Relaxed structures: Ga4BP5

In Ga4BP5, every Ga atom was replaced by Al or In. Each began in the structure of Ga4BP5, and the atoms and the lattice relaxed within its symmetry.

Ga4BP5 (I-4m2), relaxed in PBEsol (VASP):
{"group": "I-4m2", "cell": {"a": 3.692, "c": 26.701}, "sites": [["B", "2a", 0, 0, 0], ["Ga", "4e", 0, 0, 0.1973], ["Ga", "4e", 0, 0, 0.4078], ["P", "2d", 0, 0.5, 0.75], ["P", "4f", 0, 0.5, 0.1447], ["P", "4f", 0, 0.5, 0.539]]}

Ga4BP5 (I-4m2), relaxed in LAK (VASP):
{"group": "I-4m2", "cell": {"a": 3.747, "c": 27.119}, "sites": [["B", "2a", 0, 0, 0], ["Ga", "4e", 0, 0, 0.1975], ["Ga", "4e", 0, 0, 0.4073], ["P", "2d", 0, 0.5, 0.75], ["P", "4f", 0, 0.5, 0.145], ["P", "4f", 0, 0.5, 0.5396]]}

Ga4BP5 (I-4m2), relaxed in SCAN+rVV10 (VASP):
{"group": "I-4m2", "cell": {"a": 3.695, "c": 26.709}, "sites": [["B", "2a", 0, 0, 0], ["Ga", "4e", 0, 0, 0.1975], ["Ga", "4e", 0, 0, 0.4075], ["P", "2d", 0, 0.5, 0.75], ["P", "4f", 0, 0.5, 0.1449], ["P", "4f", 0, 0.5, 0.5394]]}

Ga4BP5 (I-4m2), relaxed in AM05 (SIESTA):
{"group": "I-4m2", "cell": {"a": 3.717, "c": 26.85}, "sites": [["B", "2a", 0, 0, 0], ["Ga", "4e", 0, 0, 0.1973], ["Ga", "4e", 0, 0, 0.4078], ["P", "2d", 0, 0.5, 0.75], ["P", "4f", 0, 0.5, 0.1447], ["P", "4f", 0, 0.5, 0.539]]}

Al4BP5 (I-4m2), relaxed in PBEsol (VASP):
{"group": "I-4m2", "cell": {"a": 3.701, "c": 27.083}, "sites": [["Al", "4e", 0, 0, 0.1973], ["Al", "4e", 0, 0, 0.4078], ["B", "2a", 0, 0, 0], ["P", "2d", 0, 0.5, 0.75], ["P", "4f", 0, 0.5, 0.1447], ["P", "4f", 0, 0.5, 0.5388]]}

Al4BP5 (I-4m2), relaxed in SCAN+rVV10 (VASP):
{"group": "I-4m2", "cell": {"a": 3.701, "c": 27.002}, "sites": [["Al", "4e", 0, 0, 0.1975], ["Al", "4e", 0, 0, 0.4074], ["B", "2a", 0, 0, 0], ["P", "2d", 0, 0.5, 0.75], ["P", "4f", 0, 0.5, 0.145], ["P", "4f", 0, 0.5, 0.5395]]}

Al4BP5 (I-4m2), relaxed in AM05 (SIESTA):
{"group": "I-4m2", "cell": {"a": 3.719, "c": 27.156}, "sites": [["Al", "4e", 0, 0, 0.1974], ["Al", "4e", 0, 0, 0.4077], ["B", "2a", 0, 0, 0], ["P", "2d", 0, 0.5, 0.75], ["P", "4f", 0, 0.5, 0.1448], ["P", "4f", 0, 0.5, 0.539]]}

In4BP5 (I-4m2), relaxed in PBEsol (VASP):
{"group": "I-4m2", "cell": {"a": 3.913, "c": 28.962}, "sites": [["B", "2a", 0, 0, 0], ["In", "4e", 0, 0, 0.1961], ["In", "4e", 0, 0, 0.4116], ["P", "2d", 0, 0.5, 0.75], ["P", "4f", 0, 0.5, 0.1422], ["P", "4f", 0, 0.5, 0.5337]]}

In4BP5 (I-4m2), relaxed in LAK (VASP):
{"group": "I-4m2", "cell": {"a": 3.981, "c": 29.526}, "sites": [["B", "2a", 0, 0, 0], ["In", "4e", 0, 0, 0.1964], ["In", "4e", 0, 0, 0.4108], ["P", "2d", 0, 0.5, 0.75], ["P", "4f", 0, 0.5, 0.1428], ["P", "4f", 0, 0.5, 0.535]]}

In4BP5 (I-4m2), relaxed in SCAN+rVV10 (VASP):
{"group": "I-4m2", "cell": {"a": 3.91, "c": 29.036}, "sites": [["B", "2a", 0, 0, 0], ["In", "4e", 0, 0, 0.196], ["In", "4e", 0, 0, 0.4113], ["P", "2d", 0, 0.5, 0.75], ["P", "4f", 0, 0.5, 0.1422], ["P", "4f", 0, 0.5, 0.5344]]}

In4BP5 (I-4m2), relaxed in AM05 (SIESTA):
{"group": "I-4m2", "cell": {"a": 3.943, "c": 29.115}, "sites": [["B", "2a", 0, 0, 0], ["In", "4e", 0, 0, 0.1961], ["In", "4e", 0, 0, 0.4115], ["P", "2d", 0, 0.5, 0.75], ["P", "4f", 0, 0.5, 0.1422], ["P", "4f", 0, 0.5, 0.5339]]}

Al4BP5 (I-4m2), held on the lattice of Ga4BP5, relaxed in r2SCAN (VASP):
{"group": "I-4m2", "cell": {"a": 3.705, "c": 26.78}, "sites": [["Al", "4e", 0, 0, 0.1975], ["Al", "4e", 0, 0, 0.4074], ["B", "2a", 0, 0, 0], ["P", "2d", 0, 0.5, 0.75], ["P", "4f", 0, 0.5, 0.145], ["P", "4f", 0, 0.5, 0.5395]]}

Al4BP5 (I-4m2), held on the lattice of Ga4BP5, relaxed in PBEsol (VASP):
{"group": "I-4m2", "cell": {"a": 3.692, "c": 26.701}, "sites": [["Al", "4e", 0, 0, 0.1973], ["Al", "4e", 0, 0, 0.4079], ["B", "2a", 0, 0, 0], ["P", "2d", 0, 0.5, 0.75], ["P", "4f", 0, 0.5, 0.1447], ["P", "4f", 0, 0.5, 0.5387]]}

Al4BP5 (I-4m2), held on the lattice of Ga4BP5, relaxed in SCAN+rVV10 (VASP):
{"group": "I-4m2", "cell": {"a": 3.694, "c": 26.716}, "sites": [["Al", "4e", 0, 0, 0.1974], ["Al", "4e", 0, 0, 0.4074], ["B", "2a", 0, 0, 0], ["P", "2d", 0, 0.5, 0.75], ["P", "4f", 0, 0.5, 0.145], ["P", "4f", 0, 0.5, 0.5394]]}

Al4BP5 (I-4m2), held on the lattice of Ga4BP5, relaxed in AM05 (SIESTA):
{"group": "I-4m2", "cell": {"a": 3.717, "c": 26.85}, "sites": [["Al", "4e", 0, 0, 0.1974], ["Al", "4e", 0, 0, 0.4077], ["B", "2a", 0, 0, 0], ["P", "2d", 0, 0.5, 0.75], ["P", "4f", 0, 0.5, 0.1448], ["P", "4f", 0, 0.5, 0.5389]]}
